Trigonal SmScAs2 from first principles

SmScAs2 was derived from LaScP2 (R-3m) by replacing La by Sm, then replacing P by As.

How was it computed?
We optimised the atoms and lattice with plane-wave PBEsol in VASP, keeping the symmetry. We then ran the hybrid HSE06 (VASP) on the result. For comparison we relaxed it with the machine-learned potential PET-OMat-S.

Computing times, on virtual CPUs of a shared Intel Xeon server
Method | k-points | One run
PBEsol (VASP) | 11×11×11 | 3.4 min on 16 CPUs
TASK (VASP) | 11×11×11 | 76 min on 2 CPUs
r2SCAN (VASP) | 11×11×11 | 5.4 min on 16 CPUs
HSE06 (VASP) | 10×10×10 | 2.8 h on 16 CPUs
PET-OMat-S | n/a | under 1 s on 1 CPU
One run is the wall time to compute the 4-atom cell from scratch, at fixed geometry with those k-points, plus any analysis of its bands, orbitals and charges, which differs between methods. HSE06 (VASP) takes its exact exchange from every second k-point along each axis.

PBEsol: Without U the 4f levels lie too near the Fermi level. HSE06: An open 4f shell can settle in one of several states. HSE06 tends to make a metal's bands too wide and its moments too large, so a GGA is often nearer to measurement. The density of states is a broadened average over interpolated bands, and can be 20% or more from the value at the Fermi level itself. The spins were started parallel, and another order may lie lower. The k-mesh alone can make changes of about 3% in the density of states, so its trend here is hardly resolved.

Where are the atoms?
The crystal is trigonal (R-3m). Its primitive cell in extended XYZ format, in Å:
4
Lattice="2.0034 3.47 0 -2.0034 3.47 0 0 -2.3133 6.5292" pbc="T T T"
As 0 0 4.755
As 0 4.627 1.774
Sc 0 2.313 3.265
Sm 0 0 0

What is known of its stability?
At 0 K, PET-OMat-S finds no imaginary vibration in a supercell of 32 atoms.

What does the calculation predict?
Property | PBEsol | HSE06 | PET-OMat-S
Formation energy (eV/atom) | −1.319 | n/a | −1.423
Spin moment per atom (μB) | 1.31 | 1.25 | n/a
Volume per atom (Å³) | 22.69 | n/a | 23.52
Bulk modulus (GPa) | n/a | n/a | 76
Density of states within 0.4 eV of E_F (states/eV per atom) | 2.04 | 0.14 | n/a

It has no band gap in PBEsol, and the states at the Fermi level are mainly Sm f. It has none in HSE06 either. r2SCAN-L in the program VASP has no result, as it failed a test of convergence.